Relaxed structures: Co3NiSi8

In Co3NiSi8, every Co atom was replaced by Ti or Ru. Each began in the structure of Co3NiSi8, and the atoms and the lattice relaxed within its symmetry.

Co3NiSi8 (Pm-3m), relaxed in PBE (GPAW):
{"group": "Pm-3m", "cell": {"a": 5.382}, "sites": [["Co", "3d", 0, 0, 0.5], ["Ni", "1b", 0.5, 0.5, 0.5], ["Si", "8g", 0.248, 0.248, 0.248]]}

Co3NiSi8 (Pm-3m), relaxed in SCAN (VASP):
{"group": "Pm-3m", "cell": {"a": 5.311}, "sites": [["Co", "3d", 0, 0, 0.5], ["Ni", "1b", 0.5, 0.5, 0.5], ["Si", "8g", 0.2481, 0.2481, 0.2481]]}

Ti3NiSi8 (Pm-3m), unstable to distortion according to a learned potential, relaxed in PBE (GPAW):
{"group": "Pm-3m", "cell": {"a": 5.853}, "sites": [["Ni", "1b", 0.5, 0.5, 0.5], ["Si", "8g", 0.2768, 0.2768, 0.2768], ["Ti", "3d", 0, 0, 0.5]]}

Ti3NiSi8 (Pm-3m), unstable to distortion according to a learned potential, relaxed in PBEsol (VASP):
{"group": "Pm-3m", "cell": {"a": 5.788}, "sites": [["Ni", "1b", 0.5, 0.5, 0.5], ["Si", "8g", 0.2765, 0.2765, 0.2765], ["Ti", "3d", 0, 0, 0.5]]}

Ti3NiSi8 (Pm-3m), unstable to distortion according to a learned potential, relaxed in SCAN (VASP):
{"group": "Pm-3m", "cell": {"a": 5.814}, "sites": [["Ni", "1b", 0.5, 0.5, 0.5], ["Si", "8g", 0.2784, 0.2784, 0.2784], ["Ti", "3d", 0, 0, 0.5]]}

NiRu3Si8 (Pm-3m), relaxed in PBE (GPAW):
{"group": "Pm-3m", "cell": {"a": 5.621}, "sites": [["Ni", "1b", 0.5, 0.5, 0.5], ["Ru", "3d", 0, 0, 0.5], ["Si", "8g", 0.2608, 0.2608, 0.2608]]}

NiRu3Si8 (Pm-3m), relaxed in SCAN (VASP):
{"group": "Pm-3m", "cell": {"a": 5.54}, "sites": [["Ni", "1b", 0.5, 0.5, 0.5], ["Ru", "3d", 0, 0, 0.5], ["Si", "8g", 0.2608, 0.2608, 0.2608]]}

NiRu3Si8 (Pm-3m), held on the lattice of Co3NiSi8, relaxed in PBE (GPAW):
{"group": "Pm-3m", "cell": {"a": 5.382}, "sites": [["Ni", "1b", 0.5, 0.5, 0.5], ["Ru", "3d", 0, 0, 0.5], ["Si", "8g", 0.2609, 0.2609, 0.2609]]}

NiRu3Si8 (Pm-3m), held on the lattice of Co3NiSi8, relaxed in PBEsol (VASP):
{"group": "Pm-3m", "cell": {"a": 5.324}, "sites": [["Ni", "1b", 0.5, 0.5, 0.5], ["Ru", "3d", 0, 0, 0.5], ["Si", "8g", 0.2608, 0.2608, 0.2608]]}

NiRu3Si8 (Pm-3m), held on the lattice of Co3NiSi8, relaxed in SCAN (VASP):
{"group": "Pm-3m", "cell": {"a": 5.311}, "sites": [["Ni", "1b", 0.5, 0.5, 0.5], ["Ru", "3d", 0, 0, 0.5], ["Si", "8g", 0.2612, 0.2612, 0.2612]]}
